LaYNb2O8 (C2)

The starting structure is that of LaNbO4 (C2/c), with 1/2 of the La replaced by Y in one ordered arrangement.

Method
VASP relaxed the cell in PBEsol, with PBE PAW potentials (O, Y_sv, Nb_sv, La), a 520 eV cutoff, Gaussian smearing of 0.02 eV. A copy was also relaxed with the machine-learned potential SevenNet-l3i5.

Computing times, on virtual CPUs of a shared server
Method | k-points | One run
PBEsol (VASP) | 5×5×7 | not given
HSE06@PBE (GPAW) | 3×3×4 | 9.2 min on 4 CPUs
SevenNet-l3i5 | n/a | under 1 s on 1 CPU
One run is the wall time to compute the 12-atom cell from scratch, at fixed geometry with those k-points, plus any analysis of its bands, orbitals and charges, which differs between methods.

Properties
Property | Method and value
Formation energy (eV/atom) | PBEsol gives −3.272, SevenNet-l3i5 gives −3.086
Bulk modulus (GPa) | SevenNet-l3i5 gives 111

Stability
At 0 K, SevenNet-l3i5 finds no imaginary vibration in a supercell of 24 atoms.

Structure
The crystal is monoclinic, C2 (No. 5), with a = 7.112 Å, b = 11.148 Å, c = 5.107 Å, β = 130.6°. Its sites are O 4c (0.257, 0.4709, 0.553), 4c (0.262, 0.5339, 0.045), 4c (0.358, 0.2900, 0.104), 4c (0.164, 0.2052, 0.424); Y 2b (0, 0.6299, 1/2); Nb 2a (0, 0.8984, 0), 2b (0, 0.1026, 1/2); La 2a (0, 0.3693, 0). La has 8 O at 2.41 to 2.52 Å; Y has 8 O at 2.31 to 2.43 Å; Nb has 6 O at 1.85 to 2.41 Å.